Relaxed structures: RuPt2Ni

A uniaxial stress strained RuPt2Ni along [110]. Positive strain is tensile. The atoms and the rest of the lattice relaxed, so that the only stress is the imposed one.

RuPt2Ni (P4/mmm), -1.2% uniaxial strain along [110], relaxed in PBEsol (Quantum ESPRESSO):
{"group": "Cmmm", "cell": {"a": 5.274, "b": 5.342, "c": 3.811}, "sites": [["Ni", "2b", 0, 0.5, 0], ["Pt", "4f", 0.25, 0.25, 0.5], ["Ru", "2a", 0, 0, 0]]}

RuPt2Ni (P4/mmm), -2.4% uniaxial strain along [110], relaxed in PBEsol (Quantum ESPRESSO):
{"group": "Cmmm", "cell": {"a": 5.21, "b": 5.347, "c": 3.834}, "sites": [["Ni", "2b", 0, 0.5, 0], ["Pt", "4f", 0.25, 0.25, 0.5], ["Ru", "2a", 0, 0, 0]]}

RuPt2Ni (P4/mmm), -3.6% uniaxial strain along [110], relaxed in PBEsol (Quantum ESPRESSO):
{"group": "Cmmm", "cell": {"a": 5.146, "b": 5.349, "c": 3.855}, "sites": [["Ni", "2b", 0, 0.5, 0], ["Pt", "4f", 0.25, 0.25, 0.5], ["Ru", "2a", 0, 0, 0]]}

RuPt2Ni (P4/mmm), -3.6% uniaxial strain along [110], other dimensions held, relaxed in PBEsol (Quantum ESPRESSO):
{"group": "Cmmm", "cell": {"a": 5.146, "b": 5.338, "c": 3.79}, "sites": [["Ni", "2b", 0, 0.5, 0], ["Pt", "4f", 0.25, 0.25, 0.5], ["Ru", "2a", 0, 0, 0]]}
